Relaxed structures: Ca2Au3Bi

The amount of Mg in Ca2Au3Bi was varied, by putting it in place of one Ca atom (next to 8 Au, 4 Bi and 2 Ca) in cells of 36, 24 and 12 atoms. In each cell the atoms and the lattice relaxed.

Ca2Au3Bi (P6/mmm), relaxed in LDA (VASP) (doubtful: the k-mesh, or the interpolation on it, may be too coarse):
{"group": "P6/mmm", "cell": {"a": 9.507, "c": 3.45}, "sites": [["Au", "6m", 0.1628, 0.3256, 0.5], ["Bi", "2d", "1/3", "2/3", 0.5], ["Ca", "1a", 0, 0, 0], ["Ca", "3f", 0, 0.5, 0]]}

Ca2Au3Bi (P6/mmm), relaxed in r2SCAN+rVV10 (VASP) (doubtful: the k-mesh, or the interpolation on it, may be too coarse):
{"group": "P6/mmm", "cell": {"a": 9.642, "c": 3.551}, "sites": [["Au", "6m", 0.1625, 0.3251, 0.5], ["Bi", "2d", "1/3", "2/3", 0.5], ["Ca", "1a", 0, 0, 0], ["Ca", "3f", 0, 0.5, 0]]}

Mg substituting for Ca (next to 8 Au, 4 Bi and 2 Ca) in Ca2Au3Bi (P6/mmm), 8.33% Mg, relaxed in r2SCAN (our DFT code) (doubtful: a reported test of magnetic order or of stability may not show what is said of it):
{"group": "Cmmm", "cell": {"a": 9.691, "b": 16.598, "c": 10.691}, "sites": [["Au", "4j", 0, 0.1625, 0.5], ["Au", "8n", 0, 0.1604, 0.1688], ["Au", "8q", 0.2437, 0.0817, 0.5], ["Au", "16r", 0.246, 0.0818, 0.1533], ["Bi", "4j", 0, 0.3339, 0.5], ["Bi", "8n", 0, 0.3336, 0.1587], ["Ca", "2a", 0, 0, 0], ["Ca", "4e", 0.25, 0.25, 0], ["Ca", "4k", 0, 0, 0.3319], ["Ca", "4l", 0, 0.5, 0.3262], ["Ca", "8m", 0.25, 0.25, 0.3313], ["Mg", "2b", 0, 0.5, 0]]}

Mg substituting for Ca (next to 8 Au, 4 Bi and 2 Ca) in Ca2Au3Bi (P6/mmm), 8.33% Mg, relaxed in PBEsol (our DFT code) (doubtful: a reported test of magnetic order or of stability may not show what is said of it):
{"group": "Cmmm", "cell": {"a": 9.594, "b": 16.52, "c": 10.492}, "sites": [["Au", "4j", 0, 0.163, 0.5], ["Au", "8n", 0, 0.1605, 0.1694], ["Au", "8q", 0.2443, 0.0815, 0.5], ["Au", "16r", 0.2474, 0.0818, 0.1514], ["Bi", "4j", 0, 0.3338, 0.5], ["Bi", "8n", 0, 0.3327, 0.1619], ["Ca", "2a", 0, 0, 0], ["Ca", "4e", 0.25, 0.25, 0], ["Ca", "4k", 0, 0, 0.3313], ["Ca", "4l", 0, 0.5, 0.3261], ["Ca", "8m", 0.25, 0.25, 0.3314], ["Mg", "2b", 0, 0.5, 0]]}

Mg substituting for Ca (next to 8 Au, 4 Bi and 2 Ca) in Ca2Au3Bi (P6/mmm), 8.33% Mg, relaxed in HSE06 (our DFT code) (doubtful: a reported test of magnetic order or of stability may not show what is said of it):
{"group": "Cmmm", "cell": {"a": 9.725, "b": 16.685, "c": 10.728}, "sites": [["Au", "4j", 0, 0.163, 0.5], ["Au", "8n", 0, 0.1609, 0.1673], ["Au", "8q", 0.2444, 0.0818, 0.5], ["Au", "16r", 0.2468, 0.082, 0.1524], ["Bi", "4j", 0, 0.3338, 0.5], ["Bi", "8n", 0, 0.3336, 0.1573], ["Ca", "2a", 0, 0, 0], ["Ca", "4e", 0.25, 0.25, 0], ["Ca", "4k", 0, 0, 0.3315], ["Ca", "4l", 0, 0.5, 0.3259], ["Ca", "8m", 0.25, 0.25, 0.3308], ["Mg", "2b", 0, 0.5, 0]]}

Mg substituting for Ca (next to 8 Au, 4 Bi and 2 Ca) in Ca2Au3Bi (P6/mmm), 12.5% Mg, relaxed in r2SCAN (our DFT code) (doubtful: a reported test of magnetic order or of stability may not show what is said of it):
{"group": "Cmmm", "cell": {"a": 9.67, "b": 16.501, "c": 7.19}, "sites": [["Au", "8n", 0, 0.16, 0.2591], ["Au", "16r", 0.2467, 0.0821, 0.2255], ["Bi", "8n", 0, 0.3336, 0.2479], ["Ca", "2a", 0, 0, 0], ["Ca", "2c", 0, 0.5, 0.5], ["Ca", "2d", 0, 0, 0.5], ["Ca", "4e", 0.25, 0.25, 0], ["Ca", "4f", 0.25, 0.25, 0.5], ["Mg", "2b", 0, 0.5, 0]]}

Mg substituting for Ca (next to 8 Au, 4 Bi and 2 Ca) in Ca2Au3Bi (P6/mmm), 12.5% Mg, relaxed in PBEsol (our DFT code) (doubtful: a reported test of magnetic order or of stability may not show what is said of it):
{"group": "Cmmm", "cell": {"a": 9.561, "b": 16.43, "c": 7.076}, "sites": [["Au", "8n", 0, 0.1602, 0.2625], ["Au", "16r", 0.2478, 0.082, 0.2214], ["Bi", "8n", 0, 0.3329, 0.2492], ["Ca", "2a", 0, 0, 0], ["Ca", "2c", 0, 0.5, 0.5], ["Ca", "2d", 0, 0, 0.5], ["Ca", "4e", 0.25, 0.25, 0], ["Ca", "4f", 0.25, 0.25, 0.5], ["Mg", "2b", 0, 0.5, 0]]}

Mg substituting for Ca (next to 8 Au, 4 Bi and 2 Ca) in Ca2Au3Bi (P6/mmm), 12.5% Mg, relaxed in HSE06 (our DFT code) (doubtful: a reported test of magnetic order or of stability may not show what is said of it):
{"group": "Cmmm", "cell": {"a": 9.697, "b": 16.592, "c": 7.214}, "sites": [["Au", "8n", 0, 0.1606, 0.2559], ["Au", "16r", 0.2476, 0.0822, 0.2244], ["Bi", "8n", 0, 0.3336, 0.2481], ["Ca", "2a", 0, 0, 0], ["Ca", "2c", 0, 0.5, 0.5], ["Ca", "2d", 0, 0, 0.5], ["Ca", "4e", 0.25, 0.25, 0], ["Ca", "4f", 0.25, 0.25, 0.5], ["Mg", "2b", 0, 0.5, 0]]}

Mg substituting for Ca (next to 8 Au, 4 Bi and 2 Ca) in Ca2Au3Bi (P6/mmm), 25% Mg, relaxed in r2SCAN (our DFT code) (doubtful: a reported test of magnetic order or of stability may not show what is said of it):
{"group": "Cmmm", "cell": {"a": 9.822, "b": 16.306, "c": 3.514}, "sites": [["Au", "4j", 0, 0.1627, 0.5], ["Au", "8q", 0.2428, 0.0831, 0.5], ["Bi", "4j", 0, 0.3394, 0.5], ["Ca", "2a", 0, 0, 0], ["Ca", "4e", 0.25, 0.25, 0], ["Mg", "2b", 0, 0.5, 0]]}

Mg substituting for Ca (next to 8 Au, 4 Bi and 2 Ca) in Ca2Au3Bi (P6/mmm), 25% Mg, relaxed in PBEsol (our DFT code) (doubtful: a reported test of magnetic order or of stability may not show what is said of it):
{"group": "Cmmm", "cell": {"a": 9.658, "b": 16.327, "c": 3.452}, "sites": [["Au", "4j", 0, 0.1618, 0.5], ["Au", "8q", 0.2462, 0.0823, 0.5], ["Bi", "4j", 0, 0.3362, 0.5], ["Ca", "2a", 0, 0, 0], ["Ca", "4e", 0.25, 0.25, 0], ["Mg", "2b", 0, 0.5, 0]]}

Mg substituting for Ca (next to 8 Au, 4 Bi and 2 Ca) in Ca2Au3Bi (P6/mmm), 25% Mg, relaxed in LDA (VASP) (doubtful: a reported test of magnetic order or of stability may not show what is said of it):
{"group": "Cmmm", "cell": {"a": 9.556, "b": 16.225, "c": 3.398}, "sites": [["Au", "4j", 0, 0.1609, 0.5], ["Au", "8q", 0.2471, 0.0821, 0.5], ["Bi", "4j", 0, 0.335, 0.5], ["Ca", "2a", 0, 0, 0], ["Ca", "4e", 0.25, 0.25, 0], ["Mg", "2b", 0, 0.5, 0]]}

Mg substituting for Ca (next to 8 Au, 4 Bi and 2 Ca) in Ca2Au3Bi (P6/mmm), 25% Mg, relaxed in r2SCAN+rVV10 (VASP) (doubtful: a reported test of magnetic order or of stability may not show what is said of it):
{"group": "Cmmm", "cell": {"a": 9.773, "b": 16.305, "c": 3.484}, "sites": [["Au", "4j", 0, 0.1627, 0.5], ["Au", "8q", 0.2436, 0.0828, 0.5], ["Bi", "4j", 0, 0.3388, 0.5], ["Ca", "2a", 0, 0, 0], ["Ca", "4e", 0.25, 0.25, 0], ["Mg", "2b", 0, 0.5, 0]]}

Mg substituting for Ca (next to 8 Au, 4 Bi and 2 Ca) in Ca2Au3Bi (P6/mmm), 25% Mg, relaxed in HSE06 (our DFT code) (doubtful: a reported test of magnetic order or of stability may not show what is said of it):
{"group": "Cmmm", "cell": {"a": 9.83, "b": 16.411, "c": 3.523}, "sites": [["Au", "4j", 0, 0.1629, 0.5], ["Au", "8q", 0.2444, 0.083, 0.5], ["Bi", "4j", 0, 0.3388, 0.5], ["Ca", "2a", 0, 0, 0], ["Ca", "4e", 0.25, 0.25, 0], ["Mg", "2b", 0, 0.5, 0]]}
